Relaxed structures: FeGe2

Biaxial strain was applied to FeGe2 in the (001) plane. Positive strain is tensile. The atoms and the rest of the lattice relaxed, so that the only stress is the imposed one.

FeGe2 (Fmmm), spin-polarized, relaxed in PBEsol (GPAW):
{"group": "Fmmm", "cell": {"a": 4.883, "b": 8.232, "c": 8.247}, "sites": [["Fe", "8f", 0.25, 0.25, 0.25], ["Ge", "8h", 0, 0.1565, 0], ["Ge", "8i", 0, 0, 0.3439]]}

FeGe2 (Fmmm), -2% biaxial strain in the (001) plane, spin-polarized, relaxed in PBEsol (GPAW):
{"group": "Fmmm", "cell": {"a": 4.94, "b": 8.068, "c": 8.082}, "sites": [["Fe", "8f", 0.25, 0.25, 0.25], ["Ge", "8h", 0, 0.1567, 0], ["Ge", "8i", 0, 0, 0.3438]]}

FeGe2 (Fmmm), -1% biaxial strain in the (001) plane, spin-polarized, relaxed in PBEsol (GPAW):
{"group": "Fmmm", "cell": {"a": 4.909, "b": 8.15, "c": 8.165}, "sites": [["Fe", "8f", 0.25, 0.25, 0.25], ["Ge", "8h", 0, 0.1565, 0], ["Ge", "8i", 0, 0, 0.3439]]}

FeGe2 (Fmmm), +1% biaxial strain in the (001) plane, spin-polarized, relaxed in PBEsol (GPAW):
{"group": "Fmmm", "cell": {"a": 4.86, "b": 8.315, "c": 8.33}, "sites": [["Fe", "8f", 0.25, 0.25, 0.25], ["Ge", "8h", 0, 0.1565, 0], ["Ge", "8i", 0, 0, 0.3438]]}

FeGe2 (Fmmm), +2% biaxial strain in the (001) plane, spin-polarized, relaxed in PBEsol (GPAW):
{"group": "Fmmm", "cell": {"a": 4.839, "b": 8.397, "c": 8.412}, "sites": [["Fe", "8f", 0.25, 0.25, 0.25], ["Ge", "8h", 0, 0.1566, 0.5], ["Ge", "8i", 0, 0, 0.1563]]}

FeGe2 (Fmmm), +2% biaxial strain in the (001) plane, other dimensions held, spin-polarized, relaxed in PBEsol (GPAW):
{"group": "Fmmm", "cell": {"a": 4.883, "b": 8.397, "c": 8.412}, "sites": [["Fe", "8f", 0.25, 0.25, 0.25], ["Ge", "8h", 0, 0.1566, 0], ["Ge", "8i", 0, 0, 0.3437]]}
